Relaxed structures: CsAuCuCl3

A uniaxial stress strained CsAuCuCl3 along [100]. Positive strain is tensile. Indices refer to the conventional cell of the ordered crystal (Ama2). The atoms and the rest of the lattice relaxed, so that the only stress is the imposed one.

CsAuCuCl3 (Ama2), -1.6% uniaxial strain along [100], relaxed in PBE:
{"group": "Ama2", "cell": {"a": 5.838, "b": 14.072, "c": 9.255}, "sites": [["Au", "4a", 0, 0, 0.1958], ["Cl", "4b", 0.25, 0.1186, 0.9366], ["Cl", "4b", 0.25, 0.3685, 0.7409], ["Cl", "4b", 0.25, 0.4153, 0.1981], ["Cs", "4b", 0.25, 0.1528, 0.542], ["Cu", "4a", 0, 0, 0.8866]]}

CsAuCuCl3 (Ama2), -0.8% uniaxial strain along [100], relaxed in PBE:
{"group": "Ama2", "cell": {"a": 5.886, "b": 14.049, "c": 9.239}, "sites": [["Au", "4a", 0, 0, 0.1962], ["Cl", "4b", 0.25, 0.118, 0.9363], ["Cl", "4b", 0.25, 0.3691, 0.7401], ["Cl", "4b", 0.25, 0.415, 0.1981], ["Cs", "4b", 0.25, 0.1519, 0.543], ["Cu", "4a", 0, 0, 0.8863]]}

CsAuCuCl3 (Ama2), +0.8% uniaxial strain along [100], relaxed in PBE:
{"group": "Ama2", "cell": {"a": 5.981, "b": 14.002, "c": 9.205}, "sites": [["Au", "4a", 0, 0, 0.1969], ["Cl", "4b", 0.25, 0.1167, 0.9357], ["Cl", "4b", 0.25, 0.3705, 0.7387], ["Cl", "4b", 0.25, 0.4143, 0.1983], ["Cs", "4b", 0.25, 0.1505, 0.5449], ["Cu", "4a", 0, 0, 0.8855]]}

CsAuCuCl3 (Ama2), +1.6% uniaxial strain along [100], relaxed in PBE:
{"group": "Ama2", "cell": {"a": 6.028, "b": 13.978, "c": 9.192}, "sites": [["Au", "4a", 0, 0, 0.1972], ["Cl", "4b", 0.25, 0.1161, 0.9355], ["Cl", "4b", 0.25, 0.3712, 0.738], ["Cl", "4b", 0.25, 0.414, 0.1984], ["Cs", "4b", 0.25, 0.1498, 0.5457], ["Cu", "4a", 0, 0, 0.8852]]}

CsAuCuCl3 (Ama2), +1.6% uniaxial strain along [100], other dimensions held, relaxed in PBE:
{"group": "Ama2", "cell": {"a": 6.028, "b": 14.02, "c": 9.223}, "sites": [["Au", "4a", 0, 0, 0.1969], ["Cl", "4b", 0.25, 0.1156, 0.9353], ["Cl", "4b", 0.25, 0.3715, 0.7371], ["Cl", "4b", 0.25, 0.4143, 0.1984], ["Cs", "4b", 0.25, 0.1493, 0.547], ["Cu", "4a", 0, 0, 0.8853]]}
